Orthorhombic Y3BiO4SeS from first principles

Y3BiO4SeS was derived from Bi2O2Se (I4/mmm) by replacing 75% of the Bi by Y in an ordered pattern, then replacing 50% of the Se by S in an ordered pattern.

How was it computed?
Structure relaxed by PBEsol in the program VASP. Also run on that structure: the hybrid HSEsol (VASP). Relaxed separately: the machine-learned potential MACE-MPA-0.

Computing times, on virtual CPUs of a shared server
Method | k-points | One run
PBEsol (VASP) | 5×6×6 | 3.9 min on 1 CPU
TPSS (VASP) | 5×6×6 | 8.5 min on 1 CPU
HSEsol (VASP) | 3×3×3 | 15 min on 2 CPUs
MACE-MPA-0 | n/a | under 1 s on 1 CPU
One run is the wall time to compute the 10-atom cell from scratch, at fixed geometry with those k-points, plus any analysis of its bands, orbitals and charges, which differs between methods.

A machine-learned potential finds that this structure, once disturbed, distorts and gains at least 39 meV per atom. The HSEsol k-mesh misses a band edge, which was reached by a step of 0.09 eV along the PBEsol bands. Spin-orbit coupling is left out of the properties listed below, though the crystal holds Bi. The formation energy's elemental references include the S8 molecule.

What does the calculation predict?
Property | PBEsol | HSEsol | MACE-MPA-0
Band gap (eV) | 1.97 | 2.88 | n/a
Formation energy (eV/atom) | −2.635 | n/a | −2.616
Volume per atom (Å³) | 16.96 | n/a | 17.66
Mean static permittivity | 48.8 | n/a | n/a

In PBEsol the gap is indirect; the valence edge is mainly Se p and S p.

What is known of its stability?
At 0 K, PBEsol finds no imaginary vibration at the zone centre, though MACE-MPA-0 finds it unstable against strain.

Where are the atoms?
data_Y3BiO4SeS
_symmetry_space_group_name_H-M 'Amm2'
_symmetry_Int_Tables_number 38
_cell_length_a 5.351
_cell_length_b 5.345
_cell_length_c 11.861
_cell_angle_alpha 90
_cell_angle_beta 90
_cell_angle_gamma 90
loop_
_atom_site_label
_atom_site_fract_x
_atom_site_fract_y
_atom_site_fract_z
O1 0.2502 0.2511 0.2483
S1 0 0 0.0064
Se1 0.5 0 0.5058
Y1 0 0 0.6484
Y2 0.5 0 0.1516
Y3 0.5 0 0.8441
Bi1 0 0 0.3505